Cubic Ta2WAl from first principles

This crystal was built from Ti2WAl (Fm-3m) by replacing Ti by Ta.

Our DFT code relaxed the cell in r2SCAN, with our DFT code's soft PAW datasets, plane waves to 500 eV, Gaussian smearing of 0.1 eV. A copy was also relaxed with the hybrid HSE06 (our DFT code).

Computing times, on virtual CPUs of a shared AMD EPYC server
Method | k-points | One run
r2SCAN (our DFT code) | 10×10×10 | 17 s on 1 CPU
r2SCAN-L (VASP) | 10×10×10 | not given
MS2 (GPAW) | 10×10×10 | not given
HSE06 (our DFT code) | 8×8×8 | 38 s on 2 CPUs
One run is the wall time to compute the 4-atom cell from scratch, at fixed geometry with those k-points, plus any analysis of its bands, orbitals and charges, which differs between methods.

The plasma energy is the unscreened one, from the bands' slopes on the Fermi surface, which was sampled on a fine grid of its own, and not on the k-mesh. It is not the plasmon's energy, which is shifted by transitions between bands. Among metals that have been measured, Drude fits to optical data mostly come within 10% of such values for simple and noble metals. They are up to about 40% lower for transition metals and their compounds, and lower still for strongly correlated ones. Spin-orbit coupling can matter with Ta and W: in tests on metals with 5d elements, it lowered the plasma energy by 5% typically and 17% at most. The product ρλ of resistivity and mean free path follows from the Fermi surface alone, which was sampled on a fine grid of its own, and not on the k-mesh. It assumes one mean free path λ for all electrons, and gives neither ρ nor λ by itself. The smaller it is, the less resistivity a thin film's or wire's surfaces add. As a guide to real films it is rough: among metals that have been measured, fits to resistivity against thickness match it for some, and are larger for most, at times tenfold. Spin-orbit coupling can matter with Ta and W: in tests on W and Pt, it raised ρλ by 10 to 25%. HSE06 tends to make a metal's bands too wide and its moments too large, so a GGA is often nearer to measurement.

data_Ta2WAl
_symmetry_space_group_name_H-M 'Fm-3m'
_symmetry_Int_Tables_number 225
_cell_length_a 6.45
_cell_length_b 6.45
_cell_length_c 6.45
_cell_angle_alpha 90
_cell_angle_beta 90
_cell_angle_gamma 90
loop_
_atom_site_label
_atom_site_fract_x
_atom_site_fract_y
_atom_site_fract_z
Al1 0 0 0.5
Ta1 0.25 0.25 0.25
W1 0 0 0

Formation energy (eV/atom): r2SCAN gives −0.051, HSE06 gives −0.066
Volume per atom (Å³): r2SCAN gives 16.77, HSE06 gives 16.75
Drude plasma energy (mean over directions), in eV: r2SCAN gives 4.46
Resistivity times mean free path, ρλ (mean over directions), in 10⁻¹⁶ Ω m²: r2SCAN gives 8.24

It has no band gap in r2SCAN, and the states at the Fermi level are mainly Ta d. It has none in HSE06 either.

At 0 K, PBEsol in our DFT code finds it unstable against strain.